Relaxed structures: TeO2

Biaxial strain was applied to TeO2 in the (001) plane. Positive strain is tensile. The atoms and the rest of the lattice relaxed, so that the only stress is the imposed one.

TeO2 (P43212), -1.6% biaxial strain in the (001) plane, relaxed in PBE (VASP):
{"group": "P4_32_12", "cell": {"a": 4.896, "c": 7.671}, "sites": [["O", "8b", 0.1415, 0.2553, 0.8104], ["Te", "4a", 0.0276, 0.0276, 0]]}

TeO2 (P43212), -0.8% biaxial strain in the (001) plane, relaxed in PBE (VASP):
{"group": "P4_32_12", "cell": {"a": 4.936, "c": 7.648}, "sites": [["O", "8b", 0.1437, 0.255, 0.81], ["Te", "4a", 0.0299, 0.0299, 0]]}

TeO2 (P43212), +0.8% biaxial strain in the (001) plane, relaxed in PBE (VASP):
{"group": "P4_32_12", "cell": {"a": 5.016, "c": 7.611}, "sites": [["O", "8b", 0.1481, 0.255, 0.8093], ["Te", "4a", 0.0347, 0.0347, 0]]}

TeO2 (P43212), +1.6% biaxial strain in the (001) plane, relaxed in PBE (VASP):
{"group": "P4_32_12", "cell": {"a": 5.056, "c": 7.595}, "sites": [["O", "8b", 0.1502, 0.2554, 0.8091], ["Te", "4a", 0.0373, 0.0373, 0]]}

TeO2 (P43212), +1.6% biaxial strain in the (001) plane, other dimensions held, relaxed in PBE (VASP):
{"group": "P4_32_12", "cell": {"a": 5.056, "c": 7.628}, "sites": [["O", "8b", 0.1497, 0.2564, 0.8098], ["Te", "4a", 0.038, 0.038, 0]]}
